Relaxed structures: Ta2NbWSe8

In Ta2NbWSe8, every W atom was replaced by Mo, Sn or Re. Each began in the structure of Ta2NbWSe8, and the atoms and the lattice relaxed within its symmetry.

Ta2NbMoSe8 (Pmm2), relaxed in r2SCAN+rVV10 (VASP):
{"group": "Pmm2", "cell": {"a": 3.423, "b": 12.988, "c": 5.949}, "sites": [["Mo", "1d", 0.5, 0.5, 0.8353], ["Nb", "1c", 0.5, 0, 0.1772], ["Se", "2g", 0, 0.1314, 0.3332], ["Se", "2g", 0, 0.3748, 0.6701], ["Se", "2h", 0.5, 0.1263, 0.8344], ["Se", "2h", 0.5, 0.3726, 0.1635], ["Ta", "1a", 0, 0, 0.6554], ["Ta", "1b", 0, 0.5, 0.3299]]}

Ta2NbMoSe8 (Pmm2), relaxed in rev-vdW-DF2 (VASP):
{"group": "Pmm2", "cell": {"a": 3.411, "b": 12.892, "c": 5.926}, "sites": [["Mo", "1d", 0.5, 0.5, 0.8345], ["Nb", "1c", 0.5, 0, 0.1726], ["Se", "2g", 0, 0.133, 0.333], ["Se", "2g", 0, 0.3719, 0.671], ["Se", "2h", 0.5, 0.1299, 0.8332], ["Se", "2h", 0.5, 0.3703, 0.1636], ["Ta", "1a", 0, 0, 0.659], ["Ta", "1b", 0, 0.5, 0.3322]]}

Ta2NbSnSe8 (Pmm2), unstable to distortion according to a learned potential, relaxed in rev-vdW-DF2 (VASP):
{"group": "Pmm2", "cell": {"a": 3.507, "b": 12.844, "c": 6.232}, "sites": [["Nb", "1c", 0.5, 0, 0.1771], ["Se", "2g", 0, 0.13, 0.3374], ["Se", "2g", 0, 0.3642, 0.6327], ["Se", "2h", 0.5, 0.1268, 0.8372], ["Se", "2h", 0.5, 0.366, 0.1891], ["Sn", "1d", 0.5, 0.5, 0.84], ["Ta", "1a", 0, 0, 0.6601], ["Ta", "1b", 0, 0.5, 0.3303]]}

Ta2NbReSe8 (Pmm2), relaxed in rev-vdW-DF2 (VASP):
{"group": "Pmm2", "cell": {"a": 3.39, "b": 12.935, "c": 5.877}, "sites": [["Nb", "1c", 0.5, 0, 0.1723], ["Re", "1d", 0.5, 0.5, 0.8364], ["Se", "2g", 0, 0.1332, 0.3328], ["Se", "2g", 0, 0.3728, 0.6731], ["Se", "2h", 0.5, 0.1299, 0.833], ["Se", "2h", 0.5, 0.3698, 0.1605], ["Ta", "1a", 0, 0, 0.659], ["Ta", "1b", 0, 0.5, 0.3336]]}
